Relaxed structures: Ti2W4CN5

One point defect at a time was put into Ti2W4CN5: N vacancy (site 1 of 5); Ti vacancy (next to 6 N); W vacancy (site 3 of 4). The perfect cell has 48 atoms. Its lattice was held, and the atoms relaxed.

Ti2W4CN5 (P3m1), relaxed in PBEsol:
{"group": "P3m1", "cell": {"a": 2.864, "c": 16.792}, "sites": [["C", "1a", 0, 0, 0.3363], ["N", "1a", 0, 0, 0.0009], ["N", "1a", 0, 0, 0.1647], ["N", "1a", 0, 0, 0.4994], ["N", "1a", 0, 0, 0.667], ["N", "1a", 0, 0, 0.8322], ["Ti", "1b", "1/3", "2/3", 0.252], ["Ti", "1b", "1/3", "2/3", 0.582], ["W", "1b", "1/3", "2/3", 0.0851], ["W", "1b", "1/3", "2/3", 0.4168], ["W", "1b", "1/3", "2/3", 0.7475], ["W", "1b", "1/3", "2/3", 0.9163]]}

A neutral N vacancy (site 1 of 5) in Ti2W4CN5 (P3m1), 48-atom cell, relaxed in r2SCAN:
{"group": "P3m1", "cell": {"a": 5.758, "c": 16.872}, "sites": [["C", "1a", 0, 0, 0.3361], ["C", "3d", 0.0009, 0.5004, 0.336], ["N", "1a", 0, 0, 0.1628], ["N", "1a", 0, 0, 0.499], ["N", "1a", 0, 0, 0.6689], ["N", "1a", 0, 0, 0.835], ["N", "3d", 0.0001, 0.5, 0.4991], ["N", "3d", 0.0009, 0.5005, 0.6685], ["N", "3d", 0.0014, 0.5007, 0.9997], ["N", "3d", 0.502, 0.004, 0.8316], ["N", "3d", 0.5024, 0.0049, 0.1634], ["Ti", "1c", "2/3", "1/3", 0.2518], ["Ti", "1c", "2/3", "1/3", 0.5821], ["Ti", "3d", 0.1666, 0.3333, 0.5822], ["Ti", "3d", 0.1667, 0.3333, 0.2515], ["W", "1c", "2/3", "1/3", 0.0859], ["W", "1c", "2/3", "1/3", 0.4162], ["W", "1c", "2/3", "1/3", 0.7481], ["W", "1c", "2/3", "1/3", 0.9172], ["W", "3d", 0.1629, 0.3258, 0.9185], ["W", "3d", 0.1647, 0.3294, 0.0832], ["W", "3d", 0.1667, 0.3333, 0.4163], ["W", "3d", 0.167, 0.3339, 0.7486]]}

A neutral N vacancy (site 1 of 5) in Ti2W4CN5 (P3m1), 48-atom cell, relaxed in PBEsol:
{"group": "P3m1", "cell": {"a": 5.727, "c": 16.792}, "sites": [["C", "1a", 0, 0, 0.3359], ["C", "3d", 0.001, 0.5005, 0.3359], ["N", "1a", 0, 0, 0.1633], ["N", "1a", 0, 0, 0.4993], ["N", "1a", 0, 0, 0.6681], ["N", "1a", 0, 0, 0.8353], ["N", "3d", 0.0001, 0.5, 0.4994], ["N", "3d", 0.001, 0.5005, 0.6676], ["N", "3d", 0.0013, 0.5006, 0.9999], ["N", "3d", 0.5018, 0.0036, 0.8317], ["N", "3d", 0.502, 0.0041, 0.1641], ["Ti", "1c", "2/3", "1/3", 0.2515], ["Ti", "1c", "2/3", "1/3", 0.5823], ["Ti", "3d", 0.1666, 0.3331, 0.2511], ["Ti", "3d", 0.1666, 0.3332, 0.5824], ["W", "1c", "2/3", "1/3", 0.086], ["W", "1c", "2/3", "1/3", 0.4165], ["W", "1c", "2/3", "1/3", 0.7479], ["W", "1c", "2/3", "1/3", 0.9172], ["W", "3d", 0.1637, 0.3274, 0.9181], ["W", "3d", 0.165, 0.3299, 0.0835], ["W", "3d", 0.1667, 0.3334, 0.4165], ["W", "3d", 0.1672, 0.3344, 0.7484]]}

A neutral Ti vacancy (next to 6 N) in Ti2W4CN5 (P3m1), 48-atom cell, relaxed in r2SCAN:
{"group": "P3m1", "cell": {"a": 5.758, "c": 16.872}, "sites": [["C", "1b", "1/3", "2/3", 0.3368], ["C", "3d", 0.3303, 0.1651, 0.3389], ["N", "1b", "1/3", "2/3", 0.164], ["N", "1b", "1/3", "2/3", 0.5015], ["N", "1b", "1/3", "2/3", 0.6638], ["N", "1b", "1/3", "2/3", 0.8281], ["N", "1b", "1/3", "2/3", 0.9977], ["N", "3d", 0.3276, 0.1638, 0.8304], ["N", "3d", 0.3332, 0.1666, 0.1648], ["N", "3d", 0.3333, 0.1666, 0.0023], ["N", "3d", 0.3469, 0.1735, 0.6688], ["N", "3d", 0.3473, 0.1737, 0.4992], ["Ti", "1a", 0, 0, 0.2553], ["Ti", "3d", 0.0016, 0.5008, 0.2534], ["Ti", "3d", 0.5081, 0.0161, 0.5802], ["W", "1a", 0, 0, 0.085], ["W", "1a", 0, 0, 0.4237], ["W", "1a", 0, 0, 0.737], ["W", "1a", 0, 0, 0.911], ["W", "3d", 0.5009, 0.0019, 0.4173], ["W", "3d", 0.5017, 0.0034, 0.7474], ["W", "3d", 0.5025, 0.0049, 0.0856], ["W", "3d", 0.5056, 0.0113, 0.9163]]}

A neutral Ti vacancy (next to 6 N) in Ti2W4CN5 (P3m1), 48-atom cell, relaxed in PBEsol:
{"group": "P3m1", "cell": {"a": 5.727, "c": 16.792}, "sites": [["C", "1b", "1/3", "2/3", 0.3363], ["C", "3d", 0.33, 0.165, 0.3383], ["N", "1b", "1/3", "2/3", 0.165], ["N", "1b", "1/3", "2/3", 0.5013], ["N", "1b", "1/3", "2/3", 0.6635], ["N", "1b", "1/3", "2/3", 0.8288], ["N", "1b", "1/3", "2/3", 0.9987], ["N", "3d", 0.3286, 0.1643, 0.8304], ["N", "3d", 0.3331, 0.1665, 0.0018], ["N", "3d", 0.3333, 0.1666, 0.1655], ["N", "3d", 0.3468, 0.1734, 0.6686], ["N", "3d", 0.3473, 0.1736, 0.4989], ["Ti", "1a", 0, 0, 0.2546], ["Ti", "3d", 0.0012, 0.5006, 0.253], ["Ti", "3d", 0.5069, 0.0138, 0.5805], ["W", "1a", 0, 0, 0.0852], ["W", "1a", 0, 0, 0.4236], ["W", "1a", 0, 0, 0.7381], ["W", "1a", 0, 0, 0.9119], ["W", "3d", 0.5009, 0.0017, 0.4174], ["W", "3d", 0.5015, 0.0029, 0.7472], ["W", "3d", 0.5019, 0.0038, 0.0856], ["W", "3d", 0.5044, 0.0087, 0.9163]]}

A neutral W vacancy (site 3 of 4) in Ti2W4CN5 (P3m1), 48-atom cell, relaxed in r2SCAN:
{"group": "P3m1", "cell": {"a": 5.758, "c": 16.872}, "sites": [["C", "1b", "1/3", "2/3", 0.3376], ["C", "3d", 0.3323, 0.1662, 0.338], ["N", "1b", "1/3", "2/3", 0.1621], ["N", "1b", "1/3", "2/3", 0.5001], ["N", "1b", "1/3", "2/3", 0.6689], ["N", "1b", "1/3", "2/3", 0.8294], ["N", "1b", "1/3", "2/3", 0.9981], ["N", "3d", 0.3317, 0.1659, 0.9986], ["N", "3d", 0.3321, 0.166, 0.5015], ["N", "3d", 0.3333, 0.1667, 0.162], ["N", "3d", 0.3362, 0.1681, 0.8349], ["N", "3d", 0.3478, 0.1739, 0.6654], ["Ti", "1a", 0, 0, 0.2534], ["Ti", "1a", 0, 0, 0.5933], ["Ti", "3d", 0.5001, 0.0002, 0.2531], ["Ti", "3d", 0.5026, 0.0052, 0.5839], ["W", "1a", 0, 0, 0.0831], ["W", "1a", 0, 0, 0.4193], ["W", "1a", 0, 0, 0.9091], ["W", "3d", 0.0002, 0.5001, 0.4182], ["W", "3d", 0.5008, 0.0015, 0.0836], ["W", "3d", 0.5015, 0.003, 0.7459], ["W", "3d", 0.5033, 0.0065, 0.9143]]}

A neutral W vacancy (site 3 of 4) in Ti2W4CN5 (P3m1), 48-atom cell, relaxed in PBEsol:
{"group": "P3m1", "cell": {"a": 5.727, "c": 16.792}, "sites": [["C", "1b", "1/3", "2/3", 0.3372], ["C", "3d", 0.3323, 0.1661, 0.3375], ["N", "1b", "1/3", "2/3", 0.1631], ["N", "1b", "1/3", "2/3", 0.5001], ["N", "1b", "1/3", "2/3", 0.6688], ["N", "1b", "1/3", "2/3", 0.8289], ["N", "1b", "1/3", "2/3", 0.9982], ["N", "3d", 0.3319, 0.1659, 0.9989], ["N", "3d", 0.3321, 0.1661, 0.5014], ["N", "3d", 0.3334, 0.1667, 0.1632], ["N", "3d", 0.3355, 0.1678, 0.8341], ["N", "3d", 0.3475, 0.1738, 0.6653], ["Ti", "1a", 0, 0, 0.2527], ["Ti", "1a", 0, 0, 0.5926], ["Ti", "3d", 0.5, 0.0001, 0.2525], ["Ti", "3d", 0.5027, 0.0055, 0.5839], ["W", "1a", 0, 0, 0.0832], ["W", "1a", 0, 0, 0.4193], ["W", "1a", 0, 0, 0.9092], ["W", "3d", 0.0002, 0.5001, 0.4183], ["W", "3d", 0.5007, 0.0015, 0.0839], ["W", "3d", 0.5018, 0.0036, 0.7461], ["W", "3d", 0.5031, 0.0062, 0.9145]]}
